Relaxed structures: In3Ga4P5As2

One point defect at a time was put into In3Ga4P5As2: Ga-on-P antisite (site 2 of 5); P-on-In antisite (site 3 of 3); F interstitial. The perfect cell has 42 atoms. Its lattice was held, and the atoms relaxed.

In3Ga4P5As2 (Cm), relaxed in r2SCAN:
{"group": "Cm", "cell": {"a": 6.983, "b": 4.031, "c": 23.289, "beta": 95.73}, "sites": [["As", "2a", 0.324, 0.5, 0.4719], ["As", "2a", 0.3931, 0, 0.1791], ["Ga", "2a", 0.0702, 0.5, 0.7103], ["Ga", "2a", 0.2148, 0.5, 0.1442], ["Ga", "2a", 0.3591, 0.5, 0.5771], ["Ga", "2a", 0.4284, 0, 0.285], ["In", "2a", 0.0008, 0, 0.0023], ["In", "2a", 0.1422, 0, 0.4264], ["In", "2a", 0.2841, 0, 0.852], ["P", "2a", 0.0361, 0.5, 0.6082], ["P", "2a", 0.1055, 0, 0.3163], ["P", "2a", 0.181, 0.5, 0.0427], ["P", "2a", 0.2473, 0, 0.7417], ["P", "2a", 0.4643, 0.5, 0.8927]]}

In3Ga4P5As2 (started in Cm), relaxed in PBEsol (doubtful: it relaxed to a cell whose proportions differ from the given one's by over 8%):
42
Lattice="-0.0005 6.9597 0.0004 -6.027 3.4802 -0.0004 -2.0065 1.1615 23.0811" pbc="T T T"
In -6.027 3.48 0.048
In -2.009 3.48 0.049
In -4.018 6.96 0.049
P -2.008 1.16 0.979
P -4.018 4.64 0.979
P -6.027 8.12 0.979
Ga -2.009 1.16 3.324
Ga -4.018 4.64 3.324
Ga -6.027 8.12 3.324
As -4.018 2.32 4.133
As -6.027 5.8 4.133
As -2.009 5.8 4.134
Ga -4.018 2.321 6.582
Ga -6.027 5.801 6.582
Ga -2.009 5.8 6.583
P -6.026 3.481 7.299
P -2.009 3.48 7.299
P -4.018 6.96 7.299
In -6.026 3.481 9.837
In -2.008 3.481 9.837
In -4.017 6.96 9.837
As -2.008 1.161 10.893
As -4.017 4.641 10.893
As -6.026 8.121 10.893
Ga -2.008 1.161 13.327
Ga -4.017 4.641 13.327
Ga -6.026 8.121 13.327
P -4.016 2.321 14.041
P -6.026 5.801 14.041
P -2.008 5.801 14.041
Ga -4.016 2.321 16.402
Ga -6.025 5.801 16.402
Ga -2.008 5.801 16.402
P -6.025 3.481 17.121
P -2.007 3.481 17.121
P -4.016 6.961 17.121
In -6.025 3.482 19.664
In -2.007 3.481 19.665
In -4.016 6.961 19.665
P -2.007 1.161 20.602
P -4.016 4.641 20.602
P -6.025 8.121 20.602

In3Ga4P5As2 (Cm), relaxed in r2SCAN+D3(BJ)-ATM:
{"group": "Cm", "cell": {"a": 6.957, "b": 4.016, "c": 23.204, "beta": 95.73}, "sites": [["As", "2a", 0.324, 0.5, 0.472], ["As", "2a", 0.3931, 0, 0.1792], ["Ga", "2a", 0.0702, 0.5, 0.7103], ["Ga", "2a", 0.2148, 0.5, 0.1443], ["Ga", "2a", 0.3591, 0.5, 0.5772], ["Ga", "2a", 0.4284, 0, 0.285], ["In", "2a", 0.0008, 0, 0.0023], ["In", "2a", 0.1421, 0, 0.4263], ["In", "2a", 0.284, 0, 0.8519], ["P", "2a", 0.0361, 0.5, 0.6082], ["P", "2a", 0.1055, 0, 0.3162], ["P", "2a", 0.181, 0.5, 0.0428], ["P", "2a", 0.2473, 0, 0.7416], ["P", "2a", 0.4643, 0.5, 0.8927]]}

A neutral Ga-on-P antisite (site 2 of 5) in In3Ga4P5As2 (Cm), 42-atom cell, relaxed in r2SCAN:
42
Lattice="0.0003 6.9827 -0.0002 -6.0474 3.4911 0.0002 -2.0167 1.1631 23.1729" pbc="T T T"
In -2.017 3.492 0.039
In -4.024 6.984 0.043
In -6.044 10.468 0.043
P -2.007 1.167 0.98
P -4.033 4.656 0.98
P -6.045 8.138 0.98
Ga -2.015 1.164 3.335
Ga -4.029 4.653 3.335
Ga -6.047 8.145 3.335
As -4.031 2.326 4.146
As -6.045 5.817 4.146
As -2.014 5.819 4.145
Ga -6.046 5.818 6.606
Ga -2.016 5.821 6.605
Ga -4.033 9.309 6.605
P -6.047 3.491 7.331
P -2.016 3.491 7.322
P -4.031 6.982 7.331
In -2.02 3.493 9.879
In -4.034 6.984 9.892
In -6.05 10.474 9.892
As -2.018 1.169 10.946
As -4.033 4.655 10.947
As -6.054 8.144 10.946
Ga -2.021 1.174 13.401
Ga -4.03 4.653 13.403
Ga -6.06 8.144 13.401
P -6.048 5.818 14.113
P -2.02 5.829 14.11
P -4.043 9.307 14.109
Ga -6.006 5.794 16.522
Ga -2.019 5.87 16.516
Ga -4.079 9.286 16.515
Ga -2.021 3.493 17.083
P -4.034 6.984 17.154
P -6.051 10.474 17.154
In -6.044 3.488 19.688
In -4.027 6.981 19.688
In -2.007 3.486 19.803
P -4.045 4.662 20.67
P -2.011 8.12 20.676
P -6.022 8.156 20.676

A neutral Ga-on-P antisite (site 2 of 5) in In3Ga4P5As2 (Cm), 42-atom cell, relaxed in PBEsol (doubtful: it relaxed to a cell whose proportions differ from the given one's by over 8%):
42
Lattice="-0.0005 6.9597 0.0004 -6.027 3.4802 -0.0004 -2.0065 1.1615 23.0811" pbc="T T T"
In -2.01 3.482 0.029
In -4.01 6.962 0.034
In -6.024 10.435 0.033
P -1.999 1.165 0.967
P -4.019 4.643 0.967
P -6.025 8.112 0.967
Ga -2.007 1.162 3.316
Ga -4.014 4.639 3.316
Ga -6.026 8.12 3.316
As -4.016 2.32 4.127
As -6.023 5.8 4.127
As -2.007 5.801 4.127
Ga -6.024 5.8 6.583
Ga -2.008 5.803 6.583
Ga -4.019 9.279 6.583
P -6.026 3.481 7.302
P -2.008 3.481 7.292
P -4.017 6.96 7.303
In -2.013 3.482 9.835
In -4.019 6.961 9.85
In -6.029 10.44 9.85
As -2.009 1.167 10.908
As -4.018 4.64 10.91
As -6.033 8.117 10.908
Ga -2.013 1.171 13.361
Ga -4.015 4.638 13.363
Ga -6.04 8.117 13.36
P -6.026 5.799 14.064
P -2.012 5.81 14.062
P -4.03 9.276 14.061
Ga -5.984 5.775 16.467
Ga -2.011 5.852 16.461
Ga -4.064 9.256 16.46
Ga -2.013 3.482 17.017
P -4.019 6.962 17.086
P -6.029 10.44 17.086
In -6.02 3.48 19.611
In -4.011 6.961 19.611
In -1.996 3.478 19.708
P -4.025 4.648 20.582
P -6.001 8.131 20.589
P -2.002 8.099 20.588

A neutral Ga-on-P antisite (site 2 of 5) in In3Ga4P5As2 (Cm), 42-atom cell, relaxed in r2SCAN+D3(BJ)-ATM:
42
Lattice="0.0004 6.9566 -0.0002 -6.0248 3.4779 0.0002 -2.0092 1.1588 23.0878" pbc="T T T"
In -2.009 3.479 0.036
In -4.01 6.957 0.041
In -6.022 10.428 0.041
P -2 1.162 0.978
P -4.018 4.638 0.978
P -6.023 8.108 0.978
Ga -2.007 1.159 3.324
Ga -4.014 4.636 3.324
Ga -6.024 8.115 3.324
As -6.022 5.795 4.132
As -2.007 5.797 4.131
As -4.015 9.274 4.131
Ga -6.023 5.796 6.582
Ga -2.008 5.799 6.582
Ga -4.018 9.274 6.582
P -6.025 3.478 7.303
P -2.009 3.478 7.295
P -4.016 6.956 7.303
In -2.013 3.48 9.841
In -6.028 3.478 9.854
In -4.019 6.958 9.853
As -2.01 1.165 10.909
As -4.018 4.638 10.911
As -6.031 8.114 10.909
Ga -2.014 1.17 13.355
Ga -4.014 4.635 13.357
Ga -6.037 8.114 13.355
P -6.025 5.796 14.061
P -2.013 5.807 14.058
P -4.028 9.273 14.058
Ga -5.984 5.772 16.462
Ga -2.012 5.848 16.456
Ga -4.063 9.252 16.456
Ga -2.014 3.48 17.018
P -4.019 6.958 17.089
P -6.028 10.435 17.089
In -6.021 3.474 19.614
In -4.012 6.954 19.614
In -1.999 3.473 19.721
P -4.029 4.644 20.593
P -6 8.124 20.599
P -2.004 8.09 20.599

A neutral P-on-In antisite (site 3 of 3) in In3Ga4P5As2 (Cm), 42-atom cell, spin-polarized, relaxed in r2SCAN:
42
Lattice="0.0003 6.9827 -0.0002 -6.0474 3.4911 0.0002 -2.0167 1.1631 23.1729" pbc="T T T"
In -2.014 3.491 0.028
In -6.046 3.491 0.055
In -4.03 6.982 0.054
P -2.015 1.171 0.958
P -4.023 4.65 0.957
P -6.053 8.142 0.958
Ga -2.015 1.177 3.308
Ga -4.019 4.649 3.308
Ga -6.057 8.14 3.309
As -6.028 5.808 4.098
As -2.015 5.84 4.099
As -4.048 9.3 4.1
Ga -3.984 2.354 6.547
Ga -6.092 5.845 6.546
Ga -2.014 5.765 6.546
P -2.013 3.491 7.207
P -6.046 3.491 7.274
P -4.03 6.982 7.274
In -6.049 3.492 9.818
In -4.033 6.982 9.817
P -2.019 3.491 10.098
As -2.018 1.308 10.988
As -3.908 4.583 10.99
As -6.175 8.074 10.987
Ga -2.017 1.173 13.444
Ga -4.024 4.65 13.444
Ga -6.058 8.14 13.443
P -6.048 5.818 14.133
P -2.017 5.82 14.132
P -4.034 9.309 14.132
Ga -4.033 2.327 16.502
Ga -6.048 5.818 16.502
Ga -2.017 5.818 16.502
P -2.015 3.49 17.206
P -4.033 6.983 17.205
P -6.049 10.473 17.205
In -2.014 3.489 19.761
In -4.033 6.987 19.761
In -6.053 10.472 19.761
P -2.018 1.164 20.685
P -4.034 4.655 20.666
P -6.049 8.147 20.685

A neutral P-on-In antisite (site 3 of 3) in In3Ga4P5As2 (Cm), 42-atom cell, spin-polarized, relaxed in PBEsol (doubtful: it relaxed to a cell whose proportions differ from the given one's by over 8%):
42
Lattice="-0.0005 6.9597 0.0004 -6.027 3.4802 -0.0004 -2.0065 1.1615 23.0811" pbc="T T T"
In -6.025 3.479 0.041
In -2.006 3.478 0.024
In -4.017 6.958 0.042
P -2.007 1.163 0.958
P -4.011 4.635 0.956
P -6.03 8.117 0.957
Ga -2.009 1.167 3.303
Ga -4.009 4.635 3.301
Ga -6.034 8.115 3.303
As -6.015 5.793 4.102
As -2.009 5.81 4.106
As -4.028 9.274 4.105
Ga -3.982 2.335 6.55
Ga -6.055 5.815 6.548
Ga -2.005 5.759 6.551
P -2.004 3.475 7.253
P -4.015 6.957 7.263
P -6.023 10.437 7.263
In -6.027 3.484 9.799
In -4.02 6.961 9.799
P -2.012 3.485 10.004
As -2.011 1.312 10.929
As -3.891 4.569 10.935
As -6.157 8.05 10.93
Ga -2.009 1.18 13.4
Ga -4.004 4.635 13.405
Ga -6.042 8.114 13.402
P -6.021 5.799 14.053
P -2.009 5.81 14.052
P -4.024 9.279 14.053
Ga -6.024 5.801 16.425
Ga -2.008 5.804 16.425
Ga -4.019 9.28 16.425
P -6.026 3.482 17.12
P -2.007 3.481 17.114
P -4.017 6.962 17.12
In -2.006 3.481 19.659
In -4.018 6.965 19.664
In -6.03 10.441 19.664
P -2.009 1.163 20.593
P -4.017 4.642 20.58
P -6.027 8.122 20.593

A neutral P-on-In antisite (site 3 of 3) in In3Ga4P5As2 (Cm), 42-atom cell, spin-polarized, relaxed in r2SCAN+D3(BJ)-ATM:
42
Lattice="0.0004 6.9566 -0.0002 -6.0248 3.4779 0.0002 -2.0092 1.1588 23.0878" pbc="T T T"
In -2.006 3.478 0.027
In -6.023 3.477 0.055
In -4.015 6.956 0.055
P -2.007 1.167 0.957
P -4.007 4.633 0.957
P -6.03 8.111 0.957
Ga -2.008 1.173 3.3
Ga -4.003 4.63 3.299
Ga -6.035 8.109 3.3
As -6.005 5.786 4.086
As -2.007 5.818 4.087
As -4.034 9.265 4.088
Ga -3.968 2.344 6.527
Ga -2.005 5.744 6.526
Ga -6.066 5.822 6.525
P -6.022 3.477 7.248
P -2.004 3.477 7.182
P -4.013 6.955 7.248
In -6.027 3.479 9.782
In -4.019 6.956 9.781
P -2.012 3.479 10.053
As -2.011 1.303 10.947
As -3.895 4.566 10.949
As -6.152 8.044 10.946
Ga -2.01 1.169 13.393
Ga -4.011 4.633 13.394
Ga -6.035 8.11 13.392
P -6.026 5.796 14.079
P -2.01 5.798 14.078
P -4.019 9.274 14.078
Ga -4.018 2.318 16.44
Ga -6.026 5.796 16.44
Ga -2.009 5.796 16.44
P -2.008 3.477 17.14
P -4.018 6.957 17.139
P -6.026 10.434 17.139
In -2.007 3.476 19.685
In -4.018 6.961 19.685
In -6.03 10.433 19.685
P -2.011 1.159 20.609
P -4.019 4.638 20.589
P -6.027 8.116 20.609

A neutral F interstitial in In3Ga4P5As2 (Cm), 42-atom cell, spin-polarized, relaxed in r2SCAN:
43
Lattice="0.0003 6.9827 -0.0002 -6.0474 3.4911 0.0002 -2.0167 1.1631 23.1729" pbc="T T T"
In -6.029 3.502 0.041
In -1.99 3.501 0.043
In -4.011 7.001 0.032
P -4.009 4.671 0.949
P -1.998 1.173 0.972
P -6.027 8.157 0.971
Ga -1.968 1.192 3.32
Ga -3.972 4.692 3.288
Ga -5.998 8.176 3.32
As -3.989 2.373 4.103
As -5.989 5.834 4.102
As -1.969 5.846 4.126
Ga -3.96 2.411 6.559
Ga -5.941 5.842 6.559
Ga -1.962 5.851 6.597
P -1.881 3.484 7.219
P -3.972 7.105 7.219
P -5.997 3.522 7.302
F -3.744 4.821 8.593
In -2.173 3.547 9.766
In -4.062 6.82 9.767
In -6.021 3.507 9.872
As -6.104 8.08 10.889
As -2.102 8.133 10.889
As -4.103 4.615 11.214
Ga -6.116 8.101 13.359
Ga -2.087 8.106 13.359
Ga -4.113 4.605 13.573
P -6.14 5.791 14.149
P -2.065 5.788 14.136
P -4.1 9.24 14.15
Ga -6.119 5.801 16.5
Ga -2.045 5.8 16.491
Ga -4.081 9.254 16.502
P -2.075 3.47 17.212
P -4.078 6.938 17.213
P -6.084 10.452 17.211
In -2.038 3.482 19.752
In -4.049 6.966 19.754
In -6.063 10.466 19.751
P -4.049 4.642 20.691
P -6.065 8.137 20.677
P -2.034 8.135 20.683

A neutral F interstitial in In3Ga4P5As2 (Cm), 42-atom cell, spin-polarized, relaxed in r2SCAN+D3(BJ)-ATM:
43
Lattice="0.0004 6.9566 -0.0002 -6.0248 3.4779 0.0002 -2.0092 1.1588 23.0878" pbc="T T T"
In -6.008 3.488 0.04
In -1.983 3.487 0.043
In -3.997 6.974 0.031
P -3.995 4.652 0.947
P -1.992 1.168 0.971
P -6.005 8.126 0.971
Ga -1.963 1.186 3.312
Ga -3.96 4.672 3.279
Ga -5.978 8.143 3.312
As -3.977 2.362 4.091
As -5.969 5.811 4.09
As -1.965 5.822 4.112
Ga -3.948 2.402 6.539
Ga -5.92 5.818 6.538
Ga -1.96 5.827 6.573
P -1.877 3.471 7.193
P -3.959 7.076 7.194
P -5.983 3.505 7.271
F -3.764 4.784 8.552
In -2.164 3.534 9.73
In -4.047 6.795 9.734
In -5.993 3.497 9.831
As -6.08 8.055 10.849
As -2.091 8.107 10.849
As -4.084 4.604 11.176
Ga -6.087 8.074 13.309
Ga -2.073 8.079 13.308
Ga -4.089 4.59 13.528
P -6.111 5.772 14.095
P -2.05 5.77 14.083
P -4.079 9.207 14.096
Ga -6.092 5.78 16.439
Ga -2.032 5.78 16.431
Ga -4.062 9.22 16.44
P -2.064 3.458 17.145
P -4.059 6.913 17.147
P -6.057 10.414 17.145
In -2.029 3.469 19.676
In -4.032 6.939 19.678
In -6.039 10.428 19.676
P -4.032 4.625 20.616
P -6.041 8.107 20.601
P -2.026 8.105 20.607
